Computed properties of Mg4HgSe5 (I4/mmm)

Mg4HgSe5 was built from Pb4HgTe5 (I4/mmm) by replacing Te by Se, then replacing Pb by Mg.

VASP relaxed the cell in r2SCAN, with PBE PAW potentials (Mg, Se, Hg), a 450 eV cutoff, Gaussian smearing of 0.1 eV. A copy was also relaxed with PBEsol (VASP) and the machine-learned potential PET-OMat-S.

Computing times, on virtual CPUs of a shared Intel Xeon server
Method | k-points | One run
r2SCAN (VASP) | 9×9×9 | 3.8 min on 4 CPUs
PBEsol (VASP) | 9×9×9 | 3.4 min on 1 CPU
PET-OMat-S | n/a | under 1 s on 1 CPU
One run is the wall time to compute the 10-atom cell from scratch, at fixed geometry with those k-points, plus any analysis of its bands, orbitals and charges, which differs between methods.

The density of states is a broadened average over interpolated bands, and can be 20% or more from the value at the Fermi level itself.

The crystal is tetragonal, I4/mmm (No. 139), with a = 3.891 Å, c = 28.144 Å. Its sites are Se 2b (0, 0, 1/2), 4e (0, 0, 0.1053), 4e (0, 0, 0.2985); Hg 2a (0, 0, 0); Mg 4e (0, 0, 0.2019), 4e (0, 0, 0.3955).

At 0 K, PET-OMat-S finds it unstable, with imaginary vibration in a supercell of 40 atoms (down to 94i cm⁻¹).

Formation energy (eV/atom): r2SCAN gives −1.161, PBEsol gives −1.007, PET-OMat-S gives −0.975
Volume per atom (Å³): r2SCAN gives 21.30, PBEsol gives 20.97, PET-OMat-S gives 21.94
Bulk modulus (GPa): PET-OMat-S gives 57
Density of states at E_F (states/eV per atom): r2SCAN gives 0.07, PBEsol gives 0.09

It has no band gap in r2SCAN, and the states at the Fermi level are mainly Se p and Hg s.